Crystal record: C12H16HgN2S8 (C2/m)

This crystal was modelled from C12H16CdN2O8 (C2/m) by replacing O by S, then replacing Cd by Hg.

Method
Structure relaxed by rVV10 in our DFT code. Also run on that structure: the hybrid HSE06+D3(BJ) (our DFT code).

Computing times, on virtual CPUs of a shared AMD EPYC server
Method | k-points | One run
rVV10 (our DFT code) | 3×3×3 | 54 s on 1 CPU
r2SCAN-L (VASP) | 3×3×3 | not given
r2SCAN+D3(BJ) (our DFT code) | 3×3×3 | 36 s on 1 CPU
CAM-B3LYP+SOC (our DFT code) | 2×2×2 | 4.2 min on 6 CPUs
HSE06+D3(BJ) (our DFT code) | 2×2×2 | 55 s on 2 CPUs
One run is the wall time to compute the 39-atom cell from scratch, at fixed geometry with those k-points, plus any analysis of its bands, orbitals and charges, which differs between methods. Semilocal runs correct the energies, forces and stresses of HSE06+D3(BJ) (our DFT code) for a coarse k-mesh, and a single run's time leaves them out.

A machine-learned potential finds that this structure, once disturbed, distorts and gains at least 24 meV per atom. Spin-orbit coupling is left out of the properties listed below, though the crystal holds Hg. The formation energy's elemental references include diamond-cubic C and the S8 molecule. The HSE06+D3(BJ) k-mesh is coarse, which can put its gap about 0.05 eV off.

Structure
The crystal is monoclinic, C2/m (No. 12), with a = 16.809 Å, b = 7.790 Å, c = 9.628 Å, β = 122.1°. Its sites are H 4i (0.4060, 0, 0.584), 4i (0.3735, 0, 0.298), 4i (0.2064, 0, 0.061), 4i (0.1075, 0, 0.376), 8j (0.3797, 0.327, 0.175), 8j (0.4100, 0.154, 0.055); C 4i (0.2732, 0, 0.672), 4i (0.2591, 0, 0.504), 4i (0.3341, 0, 0.479), 4i (0.3161, 0, 0.320), 4i (0.2238, 0, 0.187), 4i (0.1680, 0, 0.364); N 4i (0.1515, 0, 0.211); S 8j (0.4590, 0.252, 0.196), 4i (0.1774, 0, 0.687), 4i (0.6139, 0, 0.165); Hg 2a (0, 0, 0).

Stability
At 0 K, rVV10 finds no imaginary vibration at the zone centre, though r2SCAN+D3(BJ) in our DFT code finds it unstable against strain.

Properties
Method | Band gap (eV) | Formation energy (eV/atom) | Volume per atom (Å³) | Harmonic-mean electron mass (m_e)
rVV10 | 1.20 | −0.040 | 13.69 | 1.438
HSE06+D3(BJ) | 2.25 | n/a | n/a | 1.428

In rVV10 the gap is direct; the valence edge is mainly S p; the conduction edge is mainly C p and S p. CAM-B3LYP typically makes a semiconductor's gap 2.5 eV too wide. The hybrid CAM-B3LYP+SOC in our DFT code disagrees on the band gap, giving 5.14 eV.